Tetragonal Zn8Si from first principles

Zn8Si was modelled from Cu8Si (I4/mmm) by replacing Cu by Zn.

How was it computed?
The geometry is from r2SCAN (VASP, 520 eV cutoff) under symmetry constraints. Values from the machine-learned potential PET-OMAD-S follow a separate relaxation.

Computing times, on virtual CPUs of a shared Intel Xeon server
Method | k-points | One run
r2SCAN (VASP) | 9×9×9 | 4.8 min on 16 CPUs
MS-B86bl (VASP) | 9×9×9 | 10 min on 6 CPUs
PET-OMAD-S | n/a | under 1 s on 1 CPU
One run is the wall time to compute the 9-atom cell from scratch, at fixed geometry with those k-points, plus any analysis of its bands, orbitals and charges, which differs between methods.

A machine-learned potential finds that this structure, once disturbed, distorts and gains at least 5 meV per atom. In a related crystal, the density of states at E_F still moved on a denser k-mesh. The density of states is a broadened average over interpolated bands, and can be 20% or more from the value at the Fermi level itself. A review of the runs doubts the density of states from r2SCAN (VASP) and MS-B86bl (VASP), as the k-mesh, or the interpolation on it, may be too coarse.

What does the calculation predict?
Formation energy (eV/atom): r2SCAN gives 0.122, PET-OMAD-S gives 0.074
Volume per atom (Å³): r2SCAN gives 14.53, PET-OMAD-S gives 14.33
Density of states at E_F (states/eV per atom): r2SCAN gives 0.26

It has no band gap in r2SCAN, and the states at the Fermi level are mainly Zn p, Zn s and Zn d.

What is known of its stability?
At 0 K, PET-OMAD-S finds it unstable against strain. In r2SCAN it is unstable against its elements.

Where are the atoms?
The crystal is tetragonal (I4/mmm). Its primitive cell in JSON:
{"lattice_angstrom": [[-4.1253, 4.1253, 1.9209], [4.1253, -4.1253, 1.9209], [4.1253, 4.1253, -1.9209]], "species": ["Si", "Zn", "Zn", "Zn", "Zn", "Zn", "Zn", "Zn", "Zn"], "fractional": [[0.0, 0.0, 0.0], [0.3326, 0.3326, 0.6652], [0.6674, 0.6674, 0.3348], [0.3326, 0.6674, 0.0], [0.6674, 0.3326, 0.0], [0.0, 0.3347, 0.3347], [0.0, 0.6653, 0.6653], [0.3347, 0.0, 0.3347], [0.6653, 0.0, 0.6653]]}